Relaxed structures: InGaP2

One point defect at a time was put into InGaP2: P vacancy (next to 1 Ga and 3 In); In-on-P antisite (next to 1 Ga and 3 In); Ga-on-In antisite. The perfect cell has 28 atoms. Its lattice was held, and the atoms relaxed.

A neutral P vacancy (next to 1 Ga and 3 In) in InGaP2 (R3m), 28-atom cell, relaxed in PBEsol (VASP):
{"group": "R3", "cell": {"a": 10.579, "c": 19.677}, "sites": [["Ga", "3a", 0, 0, 0.9479], ["Ga", "9b", 0.0492, 0.2356, 0.5917], ["Ga", "9b", 0.1397, 0.7117, 0.9274], ["In", "3a", 0, 0, 0.4268], ["In", "9b", 0.0569, 0.2433, 0.0975], ["In", "9b", 0.1793, 0.703, 0.4292], ["P", "3a", 0, 0, 0.2968], ["P", "9b", 0.0477, 0.2406, 0.9655], ["P", "9b", 0.063, 0.2497, 0.4724], ["P", "9b", 0.1397, 0.7252, 0.8076], ["P", "9b", 0.1466, 0.7155, 0.2986]]}

A neutral In-on-P antisite (next to 1 Ga and 3 In) in InGaP2 (R3m), 28-atom cell, spin-polarized, relaxed in PBEsol (VASP):
{"group": "R3", "cell": {"a": 10.579, "c": 19.677}, "sites": [["Ga", "3a", 0, 0, 0.9425], ["Ga", "9b", 0.0516, 0.2416, 0.5957], ["Ga", "9b", 0.1457, 0.7183, 0.9271], ["In", "3a", 0, 0, 0.4277], ["In", "3a", 0, 0, 0.8174], ["In", "9b", 0.0506, 0.2442, 0.0977], ["In", "9b", 0.1366, 0.7144, 0.4196], ["P", "3a", 0, 0, 0.2978], ["P", "9b", 0.0487, 0.242, 0.9702], ["P", "9b", 0.0544, 0.2405, 0.4768], ["P", "9b", 0.1417, 0.7173, 0.2931], ["P", "9b", 0.1441, 0.717, 0.8081]]}

A neutral Ga-on-In antisite in InGaP2 (R3m), 28-atom cell, relaxed in PBEsol (VASP):
{"group": "R3", "cell": {"a": 10.579, "c": 19.677}, "sites": [["Ga", "3a", 0, 0, 0.286], ["Ga", "3a", 0, 0, 0.785], ["Ga", "9b", 0.0466, 0.2353, 0.4508], ["Ga", "9b", 0.1447, 0.7143, 0.7871], ["In", "9b", 0.0505, 0.2412, 0.9511], ["In", "9b", 0.1417, 0.7165, 0.2858], ["P", "3a", 0, 0, 0.1633], ["P", "3a", 0, 0, 0.6657], ["P", "9b", 0.0442, 0.2247, 0.3304], ["P", "9b", 0.046, 0.2381, 0.8214], ["P", "9b", 0.1422, 0.7138, 0.1562], ["P", "9b", 0.1459, 0.7166, 0.6671]]}
